Relaxed structures: Cd4SSeTe2

One point defect at a time was put into Cd4SSeTe2: Se vacancy; S-on-Se antisite. The perfect cell has 32 atoms. Its lattice was held, and the atoms relaxed.

A neutral Se vacancy in Cd4SSeTe2 (R3m), 32-atom cell, relaxed in r2SCAN (VASP):
31
Lattice="-8.8887 0 0 -4.4444 -7.6979 0 4.4444 -2.566 14.5217" pbc="T T T"
Cd -0.002 -0.003 0.017
Cd -8.959 -7.7 0.093
Cd -2.258 -3.912 0.093
Te -6.69 -3.864 2.775
Te -4.453 -7.705 2.85
Te -9.212 -7.635 2.957
Te -2.328 -4.163 2.957
Cd -6.803 -6.493 3.722
Cd -0.134 -2.648 3.722
Cd -4.412 -2.549 3.845
Cd -2.517 -6.587 4.776
Se -6.584 -6.475 6.429
Se -0.009 -2.467 6.429
Se -4.526 -2.615 6.521
Cd -2.278 -8.641 7.098
Cd -4.177 -5.352 7.098
Cd -2.324 -1.344 7.322
Cd -8.262 -4.772 7.458
S -2.176 -8.898 9.715
S -4.348 -5.136 9.715
S -6.624 -8.958 9.866
S 0.086 -5.084 9.881
Cd -8.845 -7.691 10.536
Cd -4.382 -7.664 10.543
Cd -2.193 -3.817 10.536
Cd -6.538 -3.776 10.585
Te -4.486 -7.724 13.397
Te -0.02 -7.71 13.379
Te -2.241 -3.863 13.379
Te 2.188 -3.87 13.472
Cd -2.258 -6.437 14.488

A neutral Se vacancy in Cd4SSeTe2 (R3m), 32-atom cell, relaxed in PBEsol (VASP):
31
Lattice="-8.8073 0 0 -4.4036 -7.6273 0 4.4036 -2.5424 14.3935" pbc="T T T"
Cd -0.003 -0.004 0.02
Cd -8.882 -7.627 0.097
Cd -2.237 -3.881 0.097
Te -6.616 -3.822 2.749
Te -4.403 -7.629 2.829
Te -9.155 -7.55 2.933
Te -2.307 -4.155 2.933
Cd -6.748 -6.434 3.672
Cd -0.137 -2.63 3.672
Cd -4.353 -2.515 3.799
Cd -2.505 -6.533 4.766
Se -6.522 -6.414 6.355
Se -0.007 -2.444 6.355
Se -4.474 -2.585 6.454
Cd -2.251 -8.579 7.035
Cd -4.15 -5.29 7.035
Cd -2.29 -1.324 7.259
Cd -8.194 -4.733 7.398
S -2.153 -8.82 9.63
S -4.309 -5.085 9.63
S -6.558 -8.873 9.784
S 0.084 -5.038 9.807
Cd -8.763 -7.621 10.443
Cd -4.337 -7.59 10.448
Cd -2.173 -3.781 10.443
Cd -6.479 -3.742 10.494
Te -4.445 -7.653 13.278
Te -0.021 -7.64 13.262
Te -2.222 -3.828 13.262
Te 2.165 -3.837 13.362
Cd -2.238 -6.379 14.363

A neutral S-on-Se antisite in Cd4SSeTe2 (R3m), 32-atom cell, relaxed in r2SCAN (VASP):
{"group": "R3m", "cell": {"a": 8.889, "c": 43.565}, "sites": [["Cd", "3a", 0, 0, 0.2579], ["Cd", "3a", 0, 0, 0.5004], ["Cd", "3a", 0, 0, 0.7417], ["Cd", "3a", 0, 0, 0.9982], ["Cd", "9b", 0.0001, 0.5001, 0.5002], ["Cd", "9b", 0.0006, 0.5003, 0.744], ["Cd", "9b", 0.1667, 0.3335, 0.5906], ["Cd", "9b", 0.1709, 0.3417, 0.3319], ["S", "3a", 0, 0, 0.6829], ["S", "3a", 0, 0, 0.9395], ["S", "9b", 0.1673, 0.3346, 0.2732], ["Se", "9b", 0.1671, 0.3342, 0.0165], ["Te", "3a", 0, 0, 0.1923], ["Te", "3a", 0, 0, 0.4357], ["Te", "9b", 0.0028, 0.5014, 0.4353], ["Te", "9b", 0.1667, 0.3334, 0.5255]]}

A neutral S-on-Se antisite in Cd4SSeTe2 (R3m), 32-atom cell, relaxed in PBEsol (VASP):
{"group": "R3m", "cell": {"a": 8.807, "c": 43.181}, "sites": [["Cd", "3a", 0, 0, 0.0018], ["Cd", "3a", 0, 0, 0.2585], ["Cd", "3a", 0, 0, 0.4996], ["Cd", "3a", 0, 0, 0.7421], ["Cd", "9b", 0.0002, 0.5001, 0.7426], ["Cd", "9b", 0.0085, 0.5042, 0.0015], ["Cd", "9b", 0.1668, 0.3336, 0.8332], ["Cd", "9b", 0.1671, 0.3341, 0.5893], ["S", "3a", 0, 0, 0.0606], ["S", "3a", 0, 0, 0.3171], ["S", "9b", 0.0012, 0.5006, 0.0603], ["Se", "9b", 0.001, 0.5005, 0.3168], ["Te", "3a", 0, 0, 0.5642], ["Te", "3a", 0, 0, 0.8077], ["Te", "9b", 0.0001, 0.5001, 0.8078], ["Te", "9b", 0.1683, 0.3365, 0.898]]}
